Relaxed structures: ZrSnS4

In a sheet of ZrSnS4, every Zr atom was replaced by Ti, Mo or Hf. Each began in the structure of ZrSnS4, and the atoms and the in-plane lattice relaxed within its symmetry.

A sheet of MoSnS4, held on the lattice of ZrSnS4, relaxed in PBEsol (Quantum ESPRESSO):
6
Lattice="3.6302 0 0 0 6.3776 0 0 0 15.9498" pbc="T T F"
S 1.815 0.976 6.614
S 0 4.469 6.59
Mo 0 0 7.975
Sn 1.815 3.189 7.975
S 1.815 5.401 9.336
S 0 1.908 9.36
